Ba2CuAgGe6 (Amm2)

Ba2CuAgGe6 was derived from BaCuGe3 (I4mm) by replacing 50% of the Cu by Ag in an ordered pattern.

Method
Structure relaxed by r2SCAN in our DFT code. Relaxed separately: the hybrid HSE06 (our DFT code) and PBEsol (our DFT code).

Computing times, on virtual CPUs of a shared AMD EPYC server
Method | k-points | One run
r2SCAN (our DFT code) | 6×6×5 | 2.3 min on 1 CPU
PBEsol (our DFT code) | 6×6×5 | 97 s on 1 CPU
MS2 (GPAW) | 6×6×5 | not given
HSE06 (our DFT code) | 6×6×5 | 92 s on 8 CPUs
One run is the wall time to compute the 10-atom cell from scratch, at fixed geometry with those k-points, plus any analysis of its bands, orbitals and charges, which differs between methods.

HSE06 tends to make a metal's bands too wide and its moments too large, so a GGA is often nearer to measurement. The density of states is a broadened average over interpolated bands, and can be 20% or more from the value at the Fermi level itself.

Structure
The crystal is orthorhombic (Amm2). Its primitive cell in POSCAR format:
Ba2CuAgGe6
1.0
-2.3129 -2.3129 -5.1903
2.3129 2.3129 -5.1903
4.6069 -4.6069 0
Ag Cu Ge Ba
1 1 6 2
Direct
0.1405 0.1405 0.5
0.6417 0.6417 0
0.3931 0.3931 0
0.8834 0.8834 0.5
0.514 0.9921 0.7609
0.9921 0.514 0.2391
0.9921 0.514 0.7609
0.514 0.9921 0.2391
0.0067 0.0067 0
0.4961 0.4961 0.5

Stability
At 0 K, r2SCAN finds no imaginary vibration at the zone centre. Its r2SCAN energy of mixing from BaCuGe3 and BaAgGe3 in the I4mm structure is −4 meV/atom.

Properties
Property | Method and value
Formation energy (eV/atom) | r2SCAN gives −0.359, HSE06 gives −0.341, PBEsol gives −0.416
Volume per atom (Å³) | r2SCAN gives 22.12, HSE06 gives 22.15, PBEsol gives 21.36
Bulk modulus (GPa) | PBEsol gives 67
Density of states within 0.4 eV of E_F (states/eV per atom) | r2SCAN gives 0.25, HSE06 gives 0.21, PBEsol gives 0.26
Shear modulus (GPa) | PBEsol gives 39
Debye temperature from elasticity (K) | PBEsol gives 286

It has no band gap in r2SCAN. It has none in HSE06 either.